Relaxed structures: LaNiSi2

Films of LaNiSi2 with (11-20) faces were cut to different thicknesses. Each has the bulk's composition, and bare surfaces. Indices refer to the conventional cell of the ordered crystal (R-3m). The in-plane lattice was held at the bulk's, and all atoms relaxed.

LaNiSi2 (R-3m), relaxed in r2SCAN:
{"group": "R-3m", "cell": {"a": 3.92, "c": 16.435}, "sites": [["La", "3a", 0, 0, 0], ["Ni", "3b", 0, 0, 0.5], ["Si", "6c", 0, 0, 0.2056]]}

LaNiSi2 (R-3m), relaxed in PBEsol:
{"group": "R-3m", "cell": {"a": 3.907, "c": 16.141}, "sites": [["La", "3a", 0, 0, 0], ["Ni", "3b", 0, 0, 0.5], ["Si", "6c", 0, 0, 0.2065]]}

The (11-20) surface of LaNiSi2 (R-3m), 3.9 Å film, relaxed in r2SCAN:
8
Lattice="5.9272 0.0305 0 -2.6252 6.2623 0 0 0 14.9534" pbc="T T F"
Ni 2.964 0.015 6.542
Si 1.575 1.869 6.509
La -1.313 3.131 6.543
Si 1.726 4.424 6.509
La 0 0 8.41
Si 3.039 1.293 8.444
Ni 1.651 3.146 8.411
Si 0.263 5 8.444

The (11-20) surface of LaNiSi2 (R-3m), 3.9 Å film, relaxed in PBEsol:
8
Lattice="5.8341 0 0 -2.6161 6.2406 0 0 0 14.9534" pbc="T T F"
Si 1.543 1.847 6.487
Si 1.675 4.394 6.487
Ni 2.917 0 6.554
La -1.308 3.12 6.579
La 0 0 8.374
Ni 1.609 3.12 8.399
Si 2.983 1.273 8.467
Si 0.235 4.967 8.467

The (11-20) surface of LaNiSi2 (R-3m), 5.9 Å film, relaxed in r2SCAN:
12
Lattice="5.9272 0.0305 0 -2.6252 6.2623 0 0 0 16.9068" pbc="T T F"
La -1.313 3.131 6.415
Si 1.645 1.899 6.459
Si 1.657 4.393 6.459
Ni 2.964 0.015 6.67
La 0 0 8.453
Si 3.135 1.412 8.453
Ni 1.651 3.146 8.453
Si 0.167 4.881 8.453
Ni 2.964 0.015 10.236
Si 1.645 1.899 10.448
Si 1.657 4.393 10.448
La -1.313 3.131 10.492

The (11-20) surface of LaNiSi2 (R-3m), 5.9 Å film, relaxed in PBEsol:
12
Lattice="5.8341 0 0 -2.6161 6.2406 0 0 0 16.9068" pbc="T T F"
La -1.308 3.12 6.438
Si 1.591 1.871 6.462
Si 1.627 4.369 6.462
Ni 2.917 0 6.668
La 0 0 8.453
Si 3.092 1.389 8.453
Ni 1.609 3.12 8.453
Si 0.126 4.852 8.453
Ni 2.917 0 10.239
Si 1.591 1.871 10.445
Si 1.627 4.369 10.445
La -1.308 3.12 10.469

The (11-20) surface of LaNiSi2 (R-3m), 7.8 Å film, relaxed in r2SCAN:
16
Lattice="5.9272 0.0305 0 -2.6252 6.2623 0 0 0 18.8602" pbc="T T F"
La -1.313 3.131 6.431
Si 1.62 1.913 6.486
Si 1.682 4.379 6.486
Ni 2.964 0.015 6.642
La 0 0 8.369
Si 3.122 1.378 8.446
Si 0.18 4.915 8.446
Ni 1.651 3.146 8.531
Ni 2.964 0.015 10.329
Si 1.492 1.784 10.414
Si 1.81 4.509 10.414
La -1.313 3.131 10.491
Ni 1.651 3.146 12.218
La 0 0 12.429
Si 2.995 1.248 12.374
Si 0.307 5.044 12.374

The (11-20) surface of LaNiSi2 (R-3m), 7.8 Å film, relaxed in PBEsol:
16
Lattice="5.8341 0 0 -2.6161 6.2406 0 0 0 18.8602" pbc="T T F"
Si 1.571 1.886 6.488
La -1.308 3.12 6.458
Si 1.647 4.355 6.488
Ni 2.917 0 6.645
La 0 0 8.378
Si 3.081 1.356 8.454
Ni 1.609 3.12 8.525
Si 0.137 4.885 8.454
Ni 2.917 0 10.335
Si 1.445 1.765 10.406
Si 1.773 4.476 10.406
La -1.308 3.12 10.482
Ni 1.609 3.12 12.215
La 0 0 12.402
Si 2.955 1.234 12.373
Si 0.263 5.006 12.373
